Relaxed structures: YScAl2O6

In YScAl2O6, every Al atom was replaced by Ti, In or La. Each began in the structure of YScAl2O6, and the atoms and the lattice relaxed within its symmetry.

YScTi2O6 (P-3m1), held on the lattice of YScAl2O6, spin-polarized, relaxed in PBE (Quantum ESPRESSO):
{"group": "P-3m1", "cell": {"a": 3.359, "c": 11.569}, "sites": [["O", "2c", 0, 0, 0.2418], ["O", "2d", "1/3", "2/3", 0.0752], ["O", "2d", "1/3", "2/3", 0.4109], ["Sc", "1a", 0, 0, 0], ["Ti", "2d", "1/3", "2/3", 0.2422], ["Y", "1b", 0, 0, 0.5]]}
